Relaxed structures: LaTi2BiO6

In LaTi2BiO6, every Ti atom was replaced by V, Fe, Co or Ru. Each began in the structure of LaTi2BiO6, and the atoms and the lattice relaxed within its symmetry.

LaTi2BiO6 (R32), relaxed in PBEsol (VASP):
{"group": "R32", "cell": {"a": 5.649, "c": 13.02}, "sites": [["Bi", "3a", 0, 0, 0], ["La", "3b", 0, 0, 0.5], ["O", "9d", 0, 0.4317, 0], ["O", "9e", 0, 0.5699, 0.5], ["Ti", "6c", 0, 0, 0.2464]]}

LaTi2BiO6 (R32), relaxed in WC (Quantum ESPRESSO):
{"group": "R32", "cell": {"a": 5.65, "c": 13.072}, "sites": [["Bi", "3a", 0, 0, 0], ["La", "3b", 0, 0, 0.5], ["O", "9d", 0, 0.4327, 0], ["O", "9e", 0, 0.5684, 0.5], ["Ti", "6c", 0, 0, 0.2466]]}

LaRu2BiO6 (R32), spin-polarized, unstable to distortion according to a learned potential, relaxed in WC (Quantum ESPRESSO):
{"group": "R32", "cell": {"a": 5.749, "c": 12.662}, "sites": [["Bi", "3a", 0, 0, 0], ["La", "3b", 0, 0, 0.5], ["O", "9d", 0, 0.4057, 0], ["O", "9e", 0, 0.5909, 0.5], ["Ru", "6c", 0, 0, 0.2486]]}

LaRu2BiO6 (R32), spin-polarized, unstable to distortion according to a learned potential, relaxed in r2SCAN (VASP):
{"group": "R32", "cell": {"a": 5.75, "c": 12.888}, "sites": [["Bi", "3a", 0, 0, 0], ["La", "3b", 0, 0, 0.5], ["O", "9d", 0, 0.4047, 0], ["O", "9e", 0, 0.5904, 0.5], ["Ru", "6c", 0, 0, 0.2489]]}

LaCo2BiO6 (R32), held on the lattice of LaTi2BiO6, spin-polarized, relaxed in PBEsol (VASP):
{"group": "R32", "cell": {"a": 5.649, "c": 13.019}, "sites": [["Bi", "3a", 0, 0, 0], ["Co", "6c", 0, 0, 0.2492], ["La", "3b", 0, 0, 0.5], ["O", "9d", 0, 0.425, 0], ["O", "9e", 0, 0.5683, 0.5]]}
